Computed properties of NbV2S5Se (P3m1)

NbV2S5Se was modelled from MoSn2S5Se (P3m1; itself made from SnS2 by substitution) by replacing Mo by Nb, then replacing Sn by V.

Method
The geometry is from r2SCAN+rVV10 (VASP, 500 eV cutoff) under symmetry constraints. Single-point runs followed with the hybrid HSE06 (VASP).

Computing times, on virtual CPUs of a shared AMD EPYC server
Method | k-points | One run
r2SCAN+rVV10 (VASP) | 10×10×2 | 6.6 min on 8 CPUs
HSE06 (VASP) | 10×10×2 | 44 min on 16 CPUs
One run is the wall time to compute the 9-atom cell from scratch, at fixed geometry with those k-points, plus any analysis of its bands, orbitals and charges, which differs between methods. HSE06 (VASP) takes its exact exchange from every second k-point along each axis.

r2SCAN+rVV10 tends to overstate a metal's moments. The formation energy's elemental references include the S8 molecule. HSE06 tends to make a metal's bands too wide and its moments too large, so a GGA is often nearer to measurement. The density of states is a broadened average over interpolated bands, and can be 20% or more from the value at the Fermi level itself. The spins were started parallel, and another order may lie lower.

Structure
The crystal is trigonal (P3m1). Its primitive cell in JSON:
{"lattice_angstrom": [[1.6639, 2.882, 0.0], [1.6639, -2.882, 0.0], [0.0, 0.0, -17.4894]], "species": ["S", "S", "S", "S", "S", "Se", "Nb", "V", "V"], "fractional": [[0.6667, 0.3333, 0.0723], [0.6667, 0.3333, 0.4283], [0.0, 0.0, 0.5906], [0.6667, 0.3333, 0.75], [0.0, 0.0, 0.913], [0.0, 0.0, 0.2418], [0.3333, 0.6667, 0.341], [0.3333, 0.6667, 0.9924], [0.3333, 0.6667, 0.6705]]}

Properties
Property | Method and value
Formation energy (eV/atom) | r2SCAN+rVV10 gives −1.091
Spin moment per atom (μB) | r2SCAN+rVV10 gives 0.24, HSE06 gives 0.24
Volume per atom (Å³) | r2SCAN+rVV10 gives 18.64
Density of states at E_F (states/eV per atom) | r2SCAN+rVV10 gives 0.49, HSE06 gives 0.21

It has no band gap in r2SCAN+rVV10, and the states at the Fermi level are mainly V d and Nb d. It has none in HSE06 either. r2SCAN-L in the program VASP has no result, as it failed a test of convergence.